Na2InCrO4 (C2/m)

The starting structure is that of NaCrO2 (R-3m), with half of the Cr replaced by In in one ordered arrangement.

How was it computed?
PBE: plane-wave DFT (VASP), gave the structure
PBE+U: plane-wave DFT (GPAW; U = 3.7 eV on Cr 3d), at the PBE geometry
MACE-MPA-0: machine-learned potential, relaxed for itself

Computing times, on virtual CPUs of a shared server
Method | k-points | One run
PBE (VASP) | 8×8×5 | not given
PBE+U (GPAW) | 8×8×5 | 3.8 min on 6 CPUs
r2SCAN (VASP) | 8×8×5 | not given
MACE-MPA-0 | n/a | under 1 s on 1 CPU
One run is the wall time to compute the 8-atom cell from scratch, at fixed geometry with those k-points, plus any analysis of its bands, orbitals and charges, which differs between methods.

The spins were started parallel, and another order may lie lower.

Where are the atoms?
The crystal is monoclinic (C2/m). Its primitive cell in JSON:
{"lattice_angstrom": [[-5.7273, 0.0, 0.0001], [-4.8601, -3.03, 0.0001], [0.8514, 0.2436, 5.4153]], "species": ["O", "O", "O", "O", "Na", "Na", "Cr", "In"], "fractional": [[0.4012, 0.4012, 0.1153], [0.1055, 0.1055, 0.347], [0.8945, 0.8945, 0.653], [0.5988, 0.5988, 0.8847], [0.7503, 0.7503, 0.2421], [0.2497, 0.2497, 0.7579], [0.0, 0.0, 0.0], [0.5, 0.5, 0.5]]}

What is known of its stability?
At 0 K, PBE finds no imaginary vibration at the zone centre.

What does the calculation predict?
Property | Method and value
Band gap (eV) | PBE gives 1.22, PBE+U gives 2.67
Formation energy (eV/atom) | PBE gives −1.744
Spin moment per atom (μB) | PBE gives 0.37, PBE+U gives 0.38
Volume per atom (Å³) | PBE gives 11.75, MACE-MPA-0 gives 11.93
Bulk modulus (GPa) | MACE-MPA-0 gives 98
Harmonic-mean electron mass (m_e) | PBE gives 0.383

In PBE the valence edge is mainly Cr d.